Magnetic moments of SrMn2Si2O7 (Cmcm)

The starting structure is that of BaZn2Si2O7 (Cmcm), with Zn replaced by Mn, and Ba replaced by Sr.

Method
VASP relaxed the atoms and the lattice in PBE+U, with PBE PAW potentials (O, Si, Mn_pv, Sr_sv), a 520 eV cutoff, Gaussian smearing of 0.05 eV, U = 3.9 eV on Mn d and 3×3×4 k-points along the computed cell's own vectors. r2SCAN was run once at that geometry, with no U, from the same starting spins. The spins are collinear and spin–orbit coupling is left out, so no moment has an orbital part. An atom's moment is the part within a sphere round it, so the atoms' moments needn't add up to the cell's. In a test, such moments on V to Ni lay typically 0.2 to 0.4 μB from measured ordered moments. In a test, a search of spin orders like the one below ended with antiparallel spins for three in four known antiferromagnets, and with parallel ones for seven in eight ferromagnets.

Computing times, on virtual CPUs of a shared server
Method | k-points | Work | Runs | Total CPU time
PBE+U (VASP) | 3×3×4 | 1 cell of 24 atoms, relaxed | 6 | 2.4 h
r2SCAN (VASP) | 3×3×4 | 1 cell of 24 atoms, fixed geometry | 1 | 53 min
A total includes any relaxation, mostly from another method's geometry, and further runs for band edges, spin states, other properties or references, whose cells and meshes can differ.

The PBE+U formation energy is against the pure elements, each relaxed by the same method but with no U on Mn. It includes the fitted corrections of Wang et al. (2021) that the Materials Project uses: −0.687 eV for each O and −1.668 eV for each Mn. In a test on known compounds, such values lay typically 0.05 eV per atom from measured enthalpies, and over 0.18 in one case of ten. It doesn't show whether the crystal is stable against other compounds.

Results
Property | Method and value
Net spin moment of the 24-atom cell | PBE+U gives 0.00 μB, r2SCAN gives 0.00 μB
Formation energy | PBE+U gives −2.936 eV/atom
Volume | PBE+U gives 14.67 Å³ per atom

In PBE+U the state given has antiparallel spins that cancel, and a gap at the computed k-points. Its spins started with sizes of 5 μB on Mn. The crystal was first relaxed from a start with parallel spins, and two other patterns of signs were then tried at that geometry. The lower lay 41 meV per atom of Mn below the first state, so it was relaxed in its turn and is the one given. The first had parallel spins, with a net moment of 20.00 μB for this cell. An order that wasn't tried may lie lower. The relaxation kept the symmetry of the atoms and their starting spins. Any distortions of under 0.02 Å were then averaged out.

Structure
The crystal is orthorhombic (Cmcm). Its 24-atom cell in fractional coordinates:
a, b, c = 7.806, 7.806, 6.549 Å; α, β, γ = 90°, 90°, 61.93°
O 0.844 0.7716 0.25
O 0.4209 0.8206 0.4607
O 0.7716 0.844 0.75
O 0.4209 0.8206 0.0393
O 0.156 0.2284 0.75
O 0.9042 0.0958 0.75
O 0.5791 0.1794 0.5393
O 0.1794 0.5791 0.4607
O 0.5791 0.1794 0.9607
O 0.8206 0.4209 0.9607
O 0.0958 0.9042 0.25
O 0.1794 0.5791 0.0393
O 0.8206 0.4209 0.5393
O 0.2284 0.156 0.25
Si 0.6943 0.0803 0.75
Si 0.9197 0.3057 0.75
Si 0.0803 0.6943 0.25
Si 0.3057 0.9197 0.25
Mn 0.2839 0.2839 0.5
Mn 0.7161 0.7161 0.5
Mn 0.2839 0.2839 0
Mn 0.7161 0.7161 0
Sr 0.7736 0.2264 0.25
Sr 0.2264 0.7736 0.75

Spin moments in μB, in the same order of atoms:
PBE+U: 0.00 −0.02 0.00 0.02 0.00 0.00 0.02 0.02 −0.02 0.02 0.00 −0.02 −0.02 0.00 0.00 0.00 0.00 0.00 4.58 −4.58 −4.58 4.58 0.00 0.00
r2SCAN: 0.00 −0.04 0.00 0.04 0.00 0.00 0.04 0.04 −0.04 0.04 0.00 −0.04 −0.04 0.00 0.00 0.00 0.00 0.00 4.48 −4.48 −4.48 4.48 0.00 0.00